Computed properties of Sc4Ga3N7 (Immm)

Sc4Ga3N7 was built from Sc4In3N7 (Immm; itself made from ScN by substitution) by replacing In by Ga.

The geometry is from r2SCAN (our DFT code, 500 eV cutoff) under symmetry constraints. Single-point runs followed with the hybrid HSE06 (our DFT code). Values from PBEsol (our DFT code) follow a separate relaxation.

Computing times, on virtual CPUs of a shared AMD EPYC server
Method | k-points | One run
r2SCAN (our DFT code) | 8×8×8 | 2.2 min on 1 CPU
PBEsol (our DFT code) | 8×8×8 | 70 s on 1 CPU
HSE06 (our DFT code) | 5×5×5 | 78 s on 2 CPUs
HISS (our DFT code) | 5×5×5 | 1.7 min on 2 CPUs
One run is the wall time to compute the 14-atom cell from scratch, at fixed geometry with those k-points, plus any analysis of its bands, orbitals and charges, which differs between methods.

The crystal is orthorhombic (Immm). Its primitive cell in POSCAR format:
Sc4Ga3N7
1.0
-3.098 0 0
0 4.4639 0
1.549 -2.2319 -10.7006
N Sc Ga
7 4 3
Direct
0 0.5 0
0.4296 0.9296 0.8591
0.8542 0.3542 0.7083
0.2812 0.7812 0.5623
0.7188 0.2188 0.4377
0.1458 0.6458 0.2917
0.5704 0.0704 0.1409
0.4285 0.4285 0.8569
0.8537 0.8537 0.7074
0.1463 0.1463 0.2926
0.5715 0.5715 0.1431
0 0 0
0.2852 0.2852 0.5703
0.7148 0.7148 0.4297

Property | r2SCAN | HSE06 | PBEsol
Band gap (eV) | 1.57 | 2.32 | 1.09
Formation energy (eV/atom) | −1.288 | n/a | −1.208
Volume per atom (Å³) | 10.57 | n/a | 10.45
Bulk modulus (GPa) | n/a | n/a | 215
Harmonic-mean electron mass (m_e) | 0.452 | n/a | 0.405
Harmonic-mean hole mass (m_e) | 0.48 | n/a | 0.50

In r2SCAN the valence edge is mainly N p; the conduction edge is mainly Sc d. The hybrid HISS in our DFT code disagrees on the band gap, giving 2.97 eV.

At 0 K, r2SCAN finds it unstable, with imaginary vibration at the zone centre (down to 82i cm⁻¹), though PBEsol in the program Quantum ESPRESSO finds no imaginary vibration at the zone centre.